Relaxed structures: Hf4Ta4MnRu7

In Hf4Ta4MnRu7, every Ru atom was replaced by Ti or Fe. Each began in the structure of Hf4Ta4MnRu7, and the atoms and the lattice relaxed within its symmetry.

Hf4Ta4MnRu7 (P-43m), relaxed in PBEsol (our DFT code):
{"group": "P-43m", "cell": {"a": 6.318}, "sites": [["Hf", "4e", 0.2485, 0.2485, 0.2485], ["Mn", "1a", 0, 0, 0], ["Ru", "1b", 0.5, 0.5, 0.5], ["Ru", "3c", 0, 0.5, 0.5], ["Ru", "3d", 0, 0, 0.5], ["Ta", "4e", 0.2469, 0.2469, 0.7531]]}

Hf4Ta4MnRu7 (P-43m), relaxed in OFR2 (VASP):
{"group": "P-43m", "cell": {"a": 6.325}, "sites": [["Hf", "4e", 0.2487, 0.2487, 0.2487], ["Mn", "1a", 0, 0, 0], ["Ru", "1b", 0.5, 0.5, 0.5], ["Ru", "3c", 0, 0.5, 0.5], ["Ru", "3d", 0, 0, 0.5], ["Ta", "4e", 0.2469, 0.2469, 0.7531]]}

Hf4Ta4Ti7Mn (P-43m), unstable to distortion according to a learned potential, relaxed in r2SCAN (VASP):
{"group": "P-43m", "cell": {"a": 6.617}, "sites": [["Hf", "4e", 0.2322, 0.2322, 0.2322], ["Mn", "1a", 0, 0, 0], ["Ta", "4e", 0.2358, 0.2358, 0.7642], ["Ti", "1b", 0.5, 0.5, 0.5], ["Ti", "3c", 0, 0.5, 0.5], ["Ti", "3d", 0, 0, 0.5]]}

Hf4Ta4Ti7Mn (P-43m), unstable to distortion according to a learned potential, relaxed in OFR2 (VASP):
{"group": "P-43m", "cell": {"a": 6.572}, "sites": [["Hf", "4e", 0.2338, 0.2338, 0.2338], ["Mn", "1a", 0, 0, 0], ["Ta", "4e", 0.236, 0.236, 0.764], ["Ti", "1b", 0.5, 0.5, 0.5], ["Ti", "3c", 0, 0.5, 0.5], ["Ti", "3d", 0, 0, 0.5]]}

Hf4Ta4MnFe7 (P-43m), spin-polarized, relaxed in r2SCAN (VASP):
{"group": "P-43m", "cell": {"a": 6.181}, "sites": [["Fe", "1b", 0.5, 0.5, 0.5], ["Fe", "3c", 0, 0.5, 0.5], ["Fe", "3d", 0, 0, 0.5], ["Hf", "4e", 0.2505, 0.2505, 0.2505], ["Mn", "1a", 0, 0, 0], ["Ta", "4e", 0.2499, 0.2499, 0.7501]]}

Hf4Ta4MnFe7 (P-43m), spin-polarized, relaxed in OFR2 (VASP):
{"group": "P-43m", "cell": {"a": 6.132}, "sites": [["Fe", "1b", 0.5, 0.5, 0.5], ["Fe", "3c", 0, 0.5, 0.5], ["Fe", "3d", 0, 0, 0.5], ["Hf", "4e", 0.2506, 0.2506, 0.2506], ["Mn", "1a", 0, 0, 0], ["Ta", "4e", 0.2497, 0.2497, 0.7503]]}

Hf4Ta4Ti7Mn (P-43m), held on the lattice of Hf4Ta4MnRu7, relaxed in PBEsol (our DFT code):
{"group": "P-43m", "cell": {"a": 6.318}, "sites": [["Hf", "4e", 0.2412, 0.2412, 0.2412], ["Mn", "1a", 0, 0, 0], ["Ta", "4e", 0.2401, 0.2401, 0.7599], ["Ti", "1b", 0.5, 0.5, 0.5], ["Ti", "3c", 0, 0.5, 0.5], ["Ti", "3d", 0, 0, 0.5]]}

Hf4Ta4Ti7Mn (P-43m), held on the lattice of Hf4Ta4MnRu7, relaxed in r2SCAN (VASP):
{"group": "P-43m", "cell": {"a": 6.355}, "sites": [["Hf", "4e", 0.2384, 0.2384, 0.2384], ["Mn", "1a", 0, 0, 0], ["Ta", "4e", 0.2387, 0.2387, 0.7613], ["Ti", "1b", 0.5, 0.5, 0.5], ["Ti", "3c", 0, 0.5, 0.5], ["Ti", "3d", 0, 0, 0.5]]}

Hf4Ta4Ti7Mn (P-43m), held on the lattice of Hf4Ta4MnRu7, relaxed in OFR2 (VASP):
{"group": "P-43m", "cell": {"a": 6.325}, "sites": [["Hf", "4e", 0.2394, 0.2394, 0.2394], ["Mn", "1a", 0, 0, 0], ["Ta", "4e", 0.2395, 0.2395, 0.7605], ["Ti", "1b", 0.5, 0.5, 0.5], ["Ti", "3c", 0, 0.5, 0.5], ["Ti", "3d", 0, 0, 0.5]]}
